Relaxed structures: CaMg5Sc4

In CaMg5Sc4, one Sc atom in 16 (next to 8 Mg and 6 Sc) was replaced by La or Lu. All runs used one cell of 40 atoms, in which the atoms and the lattice relaxed.

CaMg5Sc4 (P4/mmm), relaxed in r2SCAN:
{"group": "P4/mmm", "cell": {"a": 3.645, "c": 18.615}, "sites": [["Ca", "1a", 0, 0, 0], ["Mg", "1d", 0.5, 0.5, 0.5], ["Mg", "2h", 0.5, 0.5, 0.1201], ["Mg", "2h", 0.5, 0.5, 0.31], ["Sc", "2g", 0, 0, 0.216], ["Sc", "2g", 0, 0, 0.405]]}

CaMg5Sc4 (P4/mmm), relaxed in PBEsol:
{"group": "P4/mmm", "cell": {"a": 3.614, "c": 18.38}, "sites": [["Ca", "1a", 0, 0, 0], ["Mg", "1d", 0.5, 0.5, 0.5], ["Mg", "2h", 0.5, 0.5, 0.12], ["Mg", "2h", 0.5, 0.5, 0.3103], ["Sc", "2g", 0, 0, 0.2166], ["Sc", "2g", 0, 0, 0.4051]]}

CaMg5Sc4 (P4/mmm), relaxed in r2SCAN+SOC:
{"group": "P4/mmm", "cell": {"a": 3.645, "c": 18.611}, "sites": [["Ca", "1a", 0, 0, 0], ["Mg", "1d", 0.5, 0.5, 0.5], ["Mg", "2h", 0.5, 0.5, 0.1201], ["Mg", "2h", 0.5, 0.5, 0.31], ["Sc", "2g", 0, 0, 0.216], ["Sc", "2g", 0, 0, 0.405]]}

CaMg5Sc4 (P4/mmm), relaxed in HSE06:
{"group": "P4/mmm", "cell": {"a": 3.644, "c": 18.676}, "sites": [["Ca", "1a", 0, 0, 0], ["Mg", "1d", 0.5, 0.5, 0.5], ["Mg", "2h", 0.5, 0.5, 0.1205], ["Mg", "2h", 0.5, 0.5, 0.3105], ["Sc", "2g", 0, 0, 0.2167], ["Sc", "2g", 0, 0, 0.4053]]}

CaMg5Sc4 (P4/mmm), relaxed in HSE12s:
{"group": "P4/mmm", "cell": {"a": 3.646, "c": 18.764}, "sites": [["Ca", "1a", 0, 0, 0], ["Mg", "1d", 0.5, 0.5, 0.5], ["Mg", "2h", 0.5, 0.5, 0.1205], ["Mg", "2h", 0.5, 0.5, 0.3105], ["Sc", "2g", 0, 0, 0.2165], ["Sc", "2g", 0, 0, 0.4054]]}

La substituting for Sc (next to 8 Mg and 6 Sc) in CaMg5Sc4 (P4/mmm), 1 in 16, relaxed in r2SCAN:
{"group": "I4mm", "cell": {"a": 7.332, "c": 37.412}, "sites": [["Ca", "2a", 0, 0, 0.5001], ["Ca", "2a", 0, 0, 0.9984], ["Ca", "4b", 0, 0.5, 0.4995], ["La", "2a", 0, 0, 0.2029], ["Mg", "8c", 0.2387, 0.2387, 0.7524], ["Mg", "8c", 0.2396, 0.2396, 0.6524], ["Mg", "8c", 0.246, 0.246, 0.0589], ["Mg", "8c", 0.2483, 0.2483, 0.4399], ["Mg", "8c", 0.2492, 0.2492, 0.3462], ["Sc", "2a", 0, 0, 0.1076], ["Sc", "2a", 0, 0, 0.2987], ["Sc", "2a", 0, 0, 0.3924], ["Sc", "2a", 0, 0, 0.6036], ["Sc", "2a", 0, 0, 0.7023], ["Sc", "2a", 0, 0, 0.8014], ["Sc", "2a", 0, 0, 0.8934], ["Sc", "4b", 0, 0.5, 0.1072], ["Sc", "4b", 0, 0.5, 0.2023], ["Sc", "4b", 0, 0.5, 0.2982], ["Sc", "4b", 0, 0.5, 0.3924]]}

La substituting for Sc (next to 8 Mg and 6 Sc) in CaMg5Sc4 (P4/mmm), 1 in 16, relaxed in PBEsol:
{"group": "I4mm", "cell": {"a": 7.26, "c": 36.965}, "sites": [["Ca", "2a", 0, 0, 0.5002], ["Ca", "2a", 0, 0, 0.9983], ["Ca", "4b", 0, 0.5, 0.4995], ["La", "2a", 0, 0, 0.2028], ["Mg", "8c", 0.2401, 0.2401, 0.7523], ["Mg", "8c", 0.2404, 0.2404, 0.6528], ["Mg", "8c", 0.2461, 0.2461, 0.0589], ["Mg", "8c", 0.2483, 0.2483, 0.44], ["Mg", "8c", 0.2492, 0.2492, 0.3461], ["Sc", "2a", 0, 0, 0.108], ["Sc", "2a", 0, 0, 0.2986], ["Sc", "2a", 0, 0, 0.392], ["Sc", "2a", 0, 0, 0.6041], ["Sc", "2a", 0, 0, 0.7024], ["Sc", "2a", 0, 0, 0.801], ["Sc", "2a", 0, 0, 0.8929], ["Sc", "4b", 0, 0.5, 0.1074], ["Sc", "4b", 0, 0.5, 0.2024], ["Sc", "4b", 0, 0.5, 0.2984], ["Sc", "4b", 0, 0.5, 0.3921]]}

La substituting for Sc (next to 8 Mg and 6 Sc) in CaMg5Sc4 (P4/mmm), 1 in 16, relaxed in r2SCAN+SOC:
{"group": "I4mm", "cell": {"a": 7.336, "c": 37.367}, "sites": [["Ca", "2a", 0, 0, 0.5001], ["Ca", "2a", 0, 0, 0.9984], ["Ca", "4b", 0, 0.5, 0.4995], ["La", "2a", 0, 0, 0.2028], ["Mg", "8c", 0.2389, 0.2389, 0.7524], ["Mg", "8c", 0.2395, 0.2395, 0.6524], ["Mg", "8c", 0.246, 0.246, 0.0589], ["Mg", "8c", 0.2483, 0.2483, 0.44], ["Mg", "8c", 0.2492, 0.2492, 0.3463], ["Sc", "2a", 0, 0, 0.1075], ["Sc", "2a", 0, 0, 0.2988], ["Sc", "2a", 0, 0, 0.3924], ["Sc", "2a", 0, 0, 0.6035], ["Sc", "2a", 0, 0, 0.7023], ["Sc", "2a", 0, 0, 0.8014], ["Sc", "2a", 0, 0, 0.8934], ["Sc", "4b", 0, 0.5, 0.1072], ["Sc", "4b", 0, 0.5, 0.2023], ["Sc", "4b", 0, 0.5, 0.2983], ["Sc", "4b", 0, 0.5, 0.3924]]}

La substituting for Sc (next to 8 Mg and 6 Sc) in CaMg5Sc4 (P4/mmm), 1 in 16, relaxed in HSE06:
{"group": "I4mm", "cell": {"a": 7.337, "c": 37.48}, "sites": [["Ca", "2a", 0, 0, 0.5001], ["Ca", "2a", 0, 0, 0.9985], ["Ca", "4b", 0, 0.5, 0.4995], ["La", "2a", 0, 0, 0.2031], ["Mg", "8c", 0.2386, 0.2386, 0.7524], ["Mg", "8c", 0.2404, 0.2404, 0.6526], ["Mg", "8c", 0.2469, 0.2469, 0.0592], ["Mg", "8c", 0.2482, 0.2482, 0.4397], ["Mg", "8c", 0.2497, 0.2497, 0.3461], ["Sc", "2a", 0, 0, 0.1075], ["Sc", "2a", 0, 0, 0.2989], ["Sc", "2a", 0, 0, 0.392], ["Sc", "2a", 0, 0, 0.6043], ["Sc", "2a", 0, 0, 0.7021], ["Sc", "2a", 0, 0, 0.8013], ["Sc", "2a", 0, 0, 0.8933], ["Sc", "4b", 0, 0.5, 0.1076], ["Sc", "4b", 0, 0.5, 0.2023], ["Sc", "4b", 0, 0.5, 0.2981], ["Sc", "4b", 0, 0.5, 0.3921]]}

La substituting for Sc (next to 8 Mg and 6 Sc) in CaMg5Sc4 (P4/mmm), 1 in 16, relaxed in HSE12s:
{"group": "I4mm", "cell": {"a": 7.346, "c": 37.62}, "sites": [["Ca", "2a", 0, 0, 0.5], ["Ca", "2a", 0, 0, 0.9985], ["Ca", "4b", 0, 0.5, 0.4995], ["La", "2a", 0, 0, 0.2031], ["Mg", "8c", 0.2389, 0.2389, 0.7524], ["Mg", "8c", 0.24, 0.24, 0.6526], ["Mg", "8c", 0.2467, 0.2467, 0.0591], ["Mg", "8c", 0.2483, 0.2483, 0.4398], ["Mg", "8c", 0.2497, 0.2497, 0.346], ["Sc", "2a", 0, 0, 0.1073], ["Sc", "2a", 0, 0, 0.2989], ["Sc", "2a", 0, 0, 0.3921], ["Sc", "2a", 0, 0, 0.604], ["Sc", "2a", 0, 0, 0.7024], ["Sc", "2a", 0, 0, 0.8011], ["Sc", "2a", 0, 0, 0.8934], ["Sc", "4b", 0, 0.5, 0.1074], ["Sc", "4b", 0, 0.5, 0.2025], ["Sc", "4b", 0, 0.5, 0.298], ["Sc", "4b", 0, 0.5, 0.3923]]}

Lu substituting for Sc (next to 8 Mg and 6 Sc) in CaMg5Sc4 (P4/mmm), 1 in 16, relaxed in r2SCAN:
{"group": "I4mm", "cell": {"a": 7.304, "c": 37.275}, "sites": [["Ca", "2a", 0, 0, 0.5002], ["Ca", "2a", 0, 0, 0.9994], ["Ca", "4b", 0, 0.5, 0.4999], ["Lu", "2a", 0, 0, 0.2026], ["Mg", "8c", 0.2459, 0.2459, 0.7508], ["Mg", "8c", 0.2459, 0.2459, 0.6541], ["Mg", "8c", 0.248, 0.248, 0.0597], ["Mg", "8c", 0.2493, 0.2493, 0.4399], ["Mg", "8c", 0.2494, 0.2494, 0.3454], ["Sc", "2a", 0, 0, 0.1082], ["Sc", "2a", 0, 0, 0.2975], ["Sc", "2a", 0, 0, 0.3921], ["Sc", "2a", 0, 0, 0.6063], ["Sc", "2a", 0, 0, 0.7025], ["Sc", "2a", 0, 0, 0.7988], ["Sc", "2a", 0, 0, 0.8924], ["Sc", "4b", 0, 0.5, 0.1076], ["Sc", "4b", 0, 0.5, 0.2025], ["Sc", "4b", 0, 0.5, 0.2978], ["Sc", "4b", 0, 0.5, 0.3922]]}

Lu substituting for Sc (next to 8 Mg and 6 Sc) in CaMg5Sc4 (P4/mmm), 1 in 16, relaxed in PBEsol:
{"group": "I4mm", "cell": {"a": 7.241, "c": 36.803}, "sites": [["Ca", "2a", 0, 0, 0.5003], ["Ca", "2a", 0, 0, 0.9993], ["Ca", "4b", 0, 0.5, 0.4999], ["Lu", "2a", 0, 0, 0.2026], ["Mg", "8c", 0.246, 0.246, 0.6543], ["Mg", "8c", 0.246, 0.246, 0.7508], ["Mg", "8c", 0.2479, 0.2479, 0.0597], ["Mg", "8c", 0.2492, 0.2492, 0.44], ["Mg", "8c", 0.2494, 0.2494, 0.3452], ["Sc", "2a", 0, 0, 0.1086], ["Sc", "2a", 0, 0, 0.2974], ["Sc", "2a", 0, 0, 0.3918], ["Sc", "2a", 0, 0, 0.6066], ["Sc", "2a", 0, 0, 0.7025], ["Sc", "2a", 0, 0, 0.7987], ["Sc", "2a", 0, 0, 0.8921], ["Sc", "4b", 0, 0.5, 0.1079], ["Sc", "4b", 0, 0.5, 0.2025], ["Sc", "4b", 0, 0.5, 0.2978], ["Sc", "4b", 0, 0.5, 0.3919]]}

Lu substituting for Sc (next to 8 Mg and 6 Sc) in CaMg5Sc4 (P4/mmm), 1 in 16, relaxed in r2SCAN+SOC:
{"group": "I4mm", "cell": {"a": 7.303, "c": 37.273}, "sites": [["Ca", "2a", 0, 0, 0.5002], ["Ca", "2a", 0, 0, 0.9994], ["Ca", "4b", 0, 0.5, 0.4999], ["Lu", "2a", 0, 0, 0.2026], ["Mg", "8c", 0.2461, 0.2461, 0.7508], ["Mg", "8c", 0.2461, 0.2461, 0.6541], ["Mg", "8c", 0.2481, 0.2481, 0.0597], ["Mg", "8c", 0.2493, 0.2493, 0.44], ["Mg", "8c", 0.2494, 0.2494, 0.3454], ["Sc", "2a", 0, 0, 0.1082], ["Sc", "2a", 0, 0, 0.2975], ["Sc", "2a", 0, 0, 0.3921], ["Sc", "2a", 0, 0, 0.6064], ["Sc", "2a", 0, 0, 0.7024], ["Sc", "2a", 0, 0, 0.7988], ["Sc", "2a", 0, 0, 0.8924], ["Sc", "4b", 0, 0.5, 0.1076], ["Sc", "4b", 0, 0.5, 0.2025], ["Sc", "4b", 0, 0.5, 0.2979], ["Sc", "4b", 0, 0.5, 0.3922]]}

Lu substituting for Sc (next to 8 Mg and 6 Sc) in CaMg5Sc4 (P4/mmm), 1 in 16, relaxed in HSE06:
{"group": "I4mm", "cell": {"a": 7.307, "c": 37.397}, "sites": [["Ca", "2a", 0, 0, 0.5002], ["Ca", "2a", 0, 0, 0.9993], ["Ca", "4b", 0, 0.5, 0.4998], ["Lu", "2a", 0, 0, 0.2028], ["Mg", "8c", 0.2454, 0.2454, 0.751], ["Mg", "8c", 0.2456, 0.2456, 0.6542], ["Mg", "8c", 0.2482, 0.2482, 0.0598], ["Mg", "8c", 0.2492, 0.2492, 0.4397], ["Mg", "8c", 0.2494, 0.2494, 0.3453], ["Sc", "2a", 0, 0, 0.1083], ["Sc", "2a", 0, 0, 0.2976], ["Sc", "2a", 0, 0, 0.3918], ["Sc", "2a", 0, 0, 0.6065], ["Sc", "2a", 0, 0, 0.7027], ["Sc", "2a", 0, 0, 0.7989], ["Sc", "2a", 0, 0, 0.8921], ["Sc", "4b", 0, 0.5, 0.1079], ["Sc", "4b", 0, 0.5, 0.2027], ["Sc", "4b", 0, 0.5, 0.2977], ["Sc", "4b", 0, 0.5, 0.3918]]}

Lu substituting for Sc (next to 8 Mg and 6 Sc) in CaMg5Sc4 (P4/mmm), 1 in 16, relaxed in HSE12s:
{"group": "I4mm", "cell": {"a": 7.308, "c": 37.593}, "sites": [["Ca", "2a", 0, 0, 0.5002], ["Ca", "2a", 0, 0, 0.9993], ["Ca", "4b", 0, 0.5, 0.4998], ["Lu", "2a", 0, 0, 0.2028], ["Mg", "8c", 0.2454, 0.2454, 0.751], ["Mg", "8c", 0.2455, 0.2455, 0.6542], ["Mg", "8c", 0.2481, 0.2481, 0.0598], ["Mg", "8c", 0.2492, 0.2492, 0.4398], ["Mg", "8c", 0.2495, 0.2495, 0.3452], ["Sc", "2a", 0, 0, 0.1082], ["Sc", "2a", 0, 0, 0.2976], ["Sc", "2a", 0, 0, 0.392], ["Sc", "2a", 0, 0, 0.6063], ["Sc", "2a", 0, 0, 0.7027], ["Sc", "2a", 0, 0, 0.7989], ["Sc", "2a", 0, 0, 0.8923], ["Sc", "4b", 0, 0.5, 0.1077], ["Sc", "4b", 0, 0.5, 0.2027], ["Sc", "4b", 0, 0.5, 0.2977], ["Sc", "4b", 0, 0.5, 0.392]]}
